Relaxed structures: Pb2SnS2Se

One point defect at a time was put into Pb2SnS2Se: Se vacancy (next to 4 Pb and 2 Sn); Pb vacancy (site 3 of 4); O interstitial. The perfect cell has 24 atoms. Its lattice was held, and the atoms relaxed.

Pb2SnS2Se (Pm), relaxed in r2SCAN:
{"group": "Pm", "cell": {"a": 5.986, "b": 6.017, "c": 9.529, "beta": 108.31}, "sites": [["Pb", "1a", 0.3437, 0, 0.6671], ["Pb", "1a", 0.9947, 0, 0.987], ["Pb", "1b", 0.1594, 0.5, 0.3213], ["Pb", "1b", 0.8351, 0.5, 0.6546], ["S", "1a", 0.8299, 0, 0.6654], ["S", "1b", 0.3518, 0.5, 0.6829], ["S", "1b", 0.6765, 0.5, 0.3442], ["S", "1b", 0.9619, 0.5, 0.0057], ["Se", "1a", 0.1524, 0, 0.3362], ["Se", "1a", 0.5047, 0, 0.0115], ["Sn", "1a", 0.677, 0, 0.3368], ["Sn", "1b", 0.5129, 0.5, 0.9873]]}

Pb2SnS2Se (Pm), relaxed in PBEsol:
{"group": "Pm", "cell": {"a": 5.912, "b": 5.945, "c": 9.354, "beta": 108.42}, "sites": [["Pb", "1a", 0.3369, 0, 0.6686], ["Pb", "1a", 0.9964, 0, 0.9898], ["Pb", "1b", 0.1686, 0.5, 0.3311], ["Pb", "1b", 0.8351, 0.5, 0.6613], ["S", "1a", 0.8276, 0, 0.6597], ["S", "1b", 0.3394, 0.5, 0.6757], ["S", "1b", 0.6644, 0.5, 0.3321], ["S", "1b", 0.9749, 0.5, 0.0005], ["Se", "1a", 0.1639, 0, 0.3323], ["Se", "1a", 0.505, 0, 0.0098], ["Sn", "1a", 0.6706, 0, 0.3401], ["Sn", "1b", 0.5171, 0.5, 0.9992]]}

Pb2SnS2Se (Pm), relaxed in r2SCAN+rVV10:
{"group": "Pm", "cell": {"a": 5.952, "b": 5.982, "c": 9.448, "beta": 108.36}, "sites": [["Pb", "1a", 0.3409, 0, 0.6677], ["Pb", "1a", 0.9957, 0, 0.9888], ["Pb", "1b", 0.1679, 0.5, 0.3264], ["Pb", "1b", 0.8365, 0.5, 0.6573], ["S", "1a", 0.8295, 0, 0.6621], ["S", "1b", 0.3453, 0.5, 0.6794], ["S", "1b", 0.6697, 0.5, 0.3393], ["S", "1b", 0.9643, 0.5, 0.0037], ["Se", "1a", 0.157, 0, 0.334], ["Se", "1a", 0.504, 0, 0.0104], ["Sn", "1a", 0.6742, 0, 0.3384], ["Sn", "1b", 0.515, 0.5, 0.9924]]}

A neutral Se vacancy (next to 4 Pb and 2 Sn) in Pb2SnS2Se (Pm), 24-atom cell, relaxed in r2SCAN:
23
Lattice="-6.0173 5.9856 0 6.0173 5.9856 0 0 -2.9928 -9.0465" pbc="T T T"
Sn -3.026 0.109 -8.886
Sn 3.026 0.109 -8.886
Pb 0 9.038 -8.552
Se 0 3.193 -6.105
S -3.004 5.995 -6.135
S 3.004 5.995 -6.135
Pb -3.101 3.134 -5.968
Pb 3.101 3.134 -5.968
Sn 0 -0.165 -5.946
Sn 0 5.984 -5.88
S 0 -0.073 -3.238
S -3.01 3.093 -3.156
S 3.01 3.093 -3.156
S 0 5.9 -3.208
Pb 0 9.023 -3.107
Pb 0 2.949 -2.994
Pb -3.046 5.936 -2.919
Pb 3.046 5.936 -2.919
Se 0 8.971 -0.176
Se 0 2.924 -0.039
S -3.036 5.734 -0.036
S 3.036 5.734 -0.036
Pb 0 6.01 -0.02

A neutral Se vacancy (next to 4 Pb and 2 Sn) in Pb2SnS2Se (Pm), 24-atom cell, relaxed in PBEsol:
23
Lattice="-5.9448 5.912 0 5.9448 5.912 0 0 -2.956 -8.8744" pbc="T T T"
Se 0 -0.026 -8.794
Sn -2.979 0.097 -8.816
Sn 2.979 0.097 -8.816
Pb 0 8.858 -8.685
S -2.968 5.919 -5.976
S 2.968 5.919 -5.976
Pb -3.087 2.99 -5.887
Se 0 2.969 -5.946
Pb 3.087 2.99 -5.887
Sn 0 5.951 -5.873
Sn 0 -0.039 -5.801
S 0 5.922 -3.094
Pb 0 8.882 -3.136
S 0 0.012 -2.953
S -2.984 2.948 -2.96
S 2.984 2.948 -2.96
Pb 0 2.947 -2.931
Pb -2.987 5.929 -2.942
Pb 2.987 5.929 -2.942
Pb 0 5.915 -0.081
Se 0 8.86 -0.087
S -2.985 5.765 -0.01
S 2.985 5.765 -0.01

A neutral Se vacancy (next to 4 Pb and 2 Sn) in Pb2SnS2Se (Pm), 24-atom cell, relaxed in r2SCAN+rVV10:
23
Lattice="-5.9819 5.9525 0 5.9819 5.9525 0 0 -2.9762 -8.9674" pbc="T T T"
Sn -3.003 0.108 -8.85
Sn 3.003 0.108 -8.85
Pb 0 8.962 -8.505
S -2.985 5.959 -6.06
S 2.985 5.959 -6.06
Se 0 3.126 -6.044
Sn 0 -0.13 -5.878
Pb -3.094 3.079 -5.924
Pb 3.094 3.079 -5.924
Sn 0 5.959 -5.865
S 0 -0.04 -3.15
S 0 5.903 -3.175
S -2.994 3.019 -3.079
S 2.994 3.019 -3.079
Pb 0 8.965 -3.114
Pb 0 2.936 -2.966
Pb -3.024 5.947 -2.927
Pb 3.024 5.947 -2.927
Se 0 8.93 -0.167
Se 0 2.923 -0.009
S -3.016 5.731 -0.026
S 3.016 5.731 -0.026
Pb 0 5.97 -0.046

A neutral Pb vacancy (site 3 of 4) in Pb2SnS2Se (Pm), 24-atom cell, relaxed in r2SCAN:
23
Lattice="-6.0173 5.9856 0 6.0173 5.9856 0 0 -2.9928 -9.0465" pbc="T T T"
Se -0.16 -0.01 -9.032
Pb -5.911 2.96 -8.984
Pb -0.106 2.96 -8.984
Se 0.16 5.976 -9.032
Sn 3.009 5.662 -8.907
Sn -3.009 5.806 -8.771
S 3.009 5.931 -6.387
S -3.009 5.941 -6.2
Se -0.078 3.09 -6.067
Se 0.078 9.076 -6.067
Sn 0.07 -0.102 -5.967
Pb 3.009 2.97 -6.004
Sn -0.07 5.883 -5.967
S -0.007 0.024 -3.172
S 0.007 6.01 -3.172
Pb -0.012 2.973 -3.05
S 3.009 3.148 -3.125
Pb 3.009 5.956 -3.065
Pb 0.012 8.959 -3.05
Pb -3.009 5.983 -2.932
S -3.009 3.163 -2.38
S 3.009 6.169 -0.162
S -3.009 6.222 -0.125

A neutral Pb vacancy (site 3 of 4) in Pb2SnS2Se (Pm), 24-atom cell, relaxed in PBEsol:
23
Lattice="-5.9448 5.912 0 5.9448 5.912 0 0 -2.956 -8.8744" pbc="T T T"
Se -0.047 0.007 -8.799
Se 0.047 5.919 -8.799
Sn -2.972 5.702 -8.716
Sn 2.972 5.741 -8.743
S -2.972 5.904 -6.103
Se -0.095 2.99 -5.954
S 2.972 5.86 -5.991
Se 0.095 8.902 -5.954
Sn 0.008 -0.022 -5.868
Pb 2.972 2.935 -5.892
Sn -0.008 5.89 -5.868
S -0.008 0.026 -3.079
S 0.008 5.938 -3.079
Pb 2.972 5.895 -3.059
Pb -0.017 2.952 -2.997
Pb -2.972 5.866 -2.98
Pb 0.017 8.864 -2.997
S 2.972 3.03 -2.914
S -2.972 3.016 -2.493
S -2.972 6.048 -0.16
Pb -5.906 5.902 -0.039
Pb -0.039 5.902 -0.039
S 2.972 6.106 -0.037

A neutral Pb vacancy (site 3 of 4) in Pb2SnS2Se (Pm), 24-atom cell, relaxed in r2SCAN+rVV10:
23
Lattice="-5.9819 5.9525 0 5.9819 5.9525 0 0 -2.9762 -8.9674" pbc="T T T"
Pb -5.9 2.944 -8.951
Pb -0.081 2.944 -8.951
Se -0.139 -0.008 -8.93
Se 0.139 5.944 -8.93
Sn 2.991 5.678 -8.815
Sn -2.991 5.756 -8.712
S 2.991 5.913 -6.243
S -2.991 5.902 -6.136
Pb 2.991 2.947 -5.956
Se -0.093 3.052 -6.017
Se 0.093 9.005 -6.017
Sn 0.05 -0.082 -5.927
Sn -0.05 5.87 -5.927
S -0.011 0.025 -3.125
S 2.991 3.109 -3.066
Pb 2.991 5.94 -3.066
S 0.011 5.978 -3.125
Pb -0.012 2.967 -3.038
Pb 0.012 8.919 -3.038
Pb -2.991 5.949 -2.938
S -2.991 3.118 -2.397
S -2.991 6.147 -0.118
S 2.991 6.15 -0.128

A neutral O interstitial in Pb2SnS2Se (Pm), 24-atom cell, relaxed in r2SCAN:
25
Lattice="-6.0173 5.9856 0 6.0173 5.9856 0 0 -2.9928 -9.0465" pbc="T T T"
S -2.98 2.715 -8.981
Se -0.215 5.906 -9.036
Se -0.304 -0.097 -8.502
Sn -0.12 5.809 -6.158
S 2.4 5.889 -6.176
Pb -3.063 2.903 -6.112
Se 0.022 8.43 -6.063
Pb 3.244 3.282 -5.989
Sn 0.137 0.093 -5.912
S -3.479 5.734 -5.863
Se -0.045 2.654 -5.772
O 4.884 4.902 -4.988
Pb 3.12 6.019 -3.288
Pb -0.07 9.353 -3.272
Pb -2.917 6.01 -2.977
S -2.909 3.123 -2.891
Pb -0.013 3.111 -2.905
S 3.086 3.13 -2.918
S 0.197 6.029 -2.927
S 0.305 0.225 -2.744
Sn 3.029 3.167 -0.2
Pb 0.16 5.994 -0.183
Sn -3.116 3.081 -0.107
S 3.058 5.763 -0.047
Pb -5.935 5.985 -0.02

A neutral O interstitial in Pb2SnS2Se (Pm), 24-atom cell, relaxed in PBEsol:
25
Lattice="-5.9448 5.912 0 5.9448 5.912 0 0 -2.956 -8.8744" pbc="T T T"
S -2.974 2.76 -8.834
Se -0.203 -0.082 -8.321
S 2.41 5.856 -6.116
Sn -0.11 5.73 -5.972
Se -0.004 8.358 -6.014
Pb -3.025 2.898 -5.925
Pb 3.159 3.209 -5.887
S -3.285 5.741 -5.808
Se -0.054 2.718 -5.726
Sn 0.197 0.111 -5.607
O 4.759 4.779 -4.889
Pb 3.171 5.898 -3.226
Pb -0.053 9.102 -3.159
S 0.134 5.977 -3.022
S -2.969 3.019 -2.908
Pb -2.829 5.943 -2.897
S 0.271 0.226 -2.838
S 2.955 3.023 -2.813
Pb -0.005 3.091 -2.82
Pb 0.116 5.899 -0.182
Sn 2.952 3.088 -0.065
Sn 2.88 8.932 -0.061
S 2.972 5.758 -0.03
Pb -5.873 5.917 -0.038
Se -0.155 8.785 -0.023

A neutral O interstitial in Pb2SnS2Se (Pm), 24-atom cell, relaxed in r2SCAN+rVV10:
25
Lattice="-5.9819 5.9525 0 5.9819 5.9525 0 0 -2.9762 -8.9674" pbc="T T T"
S -2.964 2.709 -8.938
Se -0.318 -0.096 -8.356
S 2.399 5.874 -6.192
Sn -0.117 5.791 -6.077
Pb -3.024 2.929 -5.994
Se 0.031 8.413 -6.048
Pb 3.217 3.253 -5.939
S -3.412 5.751 -5.851
Sn 0.154 0.107 -5.726
Se -0.029 2.684 -5.725
O 4.804 4.846 -4.928
Pb 3.189 5.959 -3.247
Pb -0.045 9.202 -3.211
S -2.931 3.068 -2.967
S 0.166 6.03 -2.962
Pb -0.007 3.109 -2.854
S 3.03 3.069 -2.899
Pb -2.854 5.972 -2.94
S 0.282 0.233 -2.808
Sn 2.976 3.123 -0.161
Pb 0.136 5.954 -0.181
S 3.033 5.731 -0.069
Pb -5.901 5.967 -0.033
Se -0.232 8.848 -0.004
Sn 2.885 9.009 -0.047
